Crystal record: Pt5Au3Ag2 (P1)

Pt5Au3Ag2 was built from Au4Ag (C2/m; itself made from Au by substitution) by replacing 62.5% of the Au by Pt in an ordered pattern.

How was it computed?
The geometry is from PBEsol (VASP, 450 eV cutoff). Single-point runs followed with r2SCAN (VASP). Values from the machine-learned potential PET-OMat-S follow a separate relaxation.

Computing times, on virtual CPUs of a shared server
Method | k-points | One run
PBEsol (VASP) | 9×8×7 | 3.9 min on 6 CPUs
r2SCAN (VASP) | 9×8×7 | 5.7 min on 16 CPUs
PET-OMat-S | n/a | under 1 s on 1 CPU
One run is the wall time to compute the 10-atom cell from scratch, at fixed geometry with those k-points, plus any analysis of its bands, orbitals and charges, which differs between methods.

The density of states is a broadened average over interpolated bands, and can be 20% or more from the value at the Fermi level itself. The orbitals' densities at the program's own Fermi level add up to more than the PBEsol density of states. Two such values in three are over 10% too low, and some by half.

What does the calculation predict?
Property | Method and value
Formation energy (eV/atom) | PBEsol gives 0.038, PET-OMat-S gives 0.018
Volume per atom (Å³) | PBEsol gives 15.85, PET-OMat-S gives 16.62
Bulk modulus (GPa) | PET-OMat-S gives 168
Density of states within 0.4 eV of E_F (states/eV per atom) | PBEsol gives 0.73, r2SCAN gives 0.65

It has no band gap in PBEsol, and the states at the Fermi level are mainly Pt d.

What is known of its stability?
At 0 K, PET-OMat-S finds no imaginary vibration in a supercell of 80 atoms. In PBEsol it is unstable against its elements.

Where are the atoms?
The crystal is triclinic (P1). Its primitive cell in JSON:
{"lattice_angstrom": [[1.4255, 2.3028, -4.0978], [5.6026, 0.0247, -0.0208], [-1.406, -4.6232, -4.0824]], "species": ["Ag", "Ag", "Pt", "Pt", "Pt", "Pt", "Pt", "Au", "Au", "Au"], "fractional": [[0.9955, 0.0024, 0.0007], [0.9999, 0.499, 0.9994], [0.5983, 0.3019, 0.7999], [0.5893, 0.8019, 0.8008], [0.2027, 0.0976, 0.5954], [0.7976, 0.4021, 0.4111], [0.4134, 0.6955, 0.1942], [0.1991, 0.5994, 0.5998], [0.8042, 0.9001, 0.4028], [0.4, 0.2001, 0.1958]]}